Relaxed structures: Sc2GaN3

In Sc2GaN3, every Sc atom was replaced by Al or In. Each began in the structure of Sc2GaN3, and the atoms and the lattice relaxed within its symmetry.

Sc2GaN3 (Immm), relaxed in PBEsol (VASP):
{"group": "Immm", "cell": {"a": 3.111, "b": 4.467, "c": 9.221}, "sites": [["Ga", "2a", 0, 0, 0], ["N", "2d", 0, 0.5, 0], ["N", "4j", 0, 0.5, 0.338], ["Sc", "4i", 0, 0, 0.3341]]}

Sc2GaN3 (Immm), relaxed in WC (SIESTA):
{"group": "Immm", "cell": {"a": 3.122, "b": 4.471, "c": 9.252}, "sites": [["Ga", "2a", 0, 0, 0], ["N", "2d", 0, 0.5, 0], ["N", "4j", 0, 0.5, 0.3367], ["Sc", "4i", 0, 0, 0.3342]]}

Al2GaN3 (Immm), relaxed in PBEsol (VASP):
{"group": "Immm", "cell": {"a": 2.905, "b": 4.107, "c": 8.719}, "sites": [["Al", "4i", 0, 0, 0.3331], ["Ga", "2a", 0, 0, 0], ["N", "2d", 0, 0.5, 0], ["N", "4j", 0, 0.5, 0.3276]]}

In2GaN3 (Immm), unstable to distortion according to a learned potential, relaxed in WC (SIESTA):
{"group": "Immm", "cell": {"a": 3.203, "b": 4.578, "c": 9.674}, "sites": [["Ga", "2a", 0, 0, 0], ["In", "4i", 0, 0, 0.3347], ["N", "2d", 0, 0.5, 0], ["N", "4j", 0, 0.5, 0.3473]]}

Al2GaN3 (Immm), held on the lattice of Sc2GaN3, relaxed in PBEsol (VASP):
{"group": "Immm", "cell": {"a": 3.111, "b": 4.467, "c": 9.221}, "sites": [["Al", "4i", 0, 0, 0.3326], ["Ga", "2a", 0, 0, 0], ["N", "2d", 0, 0.5, 0], ["N", "4j", 0, 0.5, 0.3272]]}

Al2GaN3 (Immm), held on the lattice of Sc2GaN3, relaxed in r2SCAN (VASP):
{"group": "Immm", "cell": {"a": 3.126, "b": 4.492, "c": 9.28}, "sites": [["Al", "4i", 0, 0, 0.3321], ["Ga", "2a", 0, 0, 0], ["N", "2d", 0, 0.5, 0], ["N", "4j", 0, 0.5, 0.3267]]}
